Relaxed structures: Bi8Te9

In Bi8Te9, every Bi atom was replaced by As or Sb. Each began in the structure of Bi8Te9, and the atoms and the lattice relaxed within its symmetry.

Sb8Te9 (R-3m), relaxed in PBE+D3(BJ):
{"group": "R-3m", "cell": {"a": 4.286, "c": 100.451}, "sites": [["Sb", "6c", 0, 0, 0.1183], ["Sb", "6c", 0, 0, 0.1744], ["Sb", "6c", 0, 0, 0.3528], ["Sb", "6c", 0, 0, 0.4127], ["Te", "3a", 0, 0, 0], ["Te", "6c", 0, 0, 0.0625], ["Te", "6c", 0, 0, 0.2344], ["Te", "6c", 0, 0, 0.2969], ["Te", "6c", 0, 0, 0.4687]]}
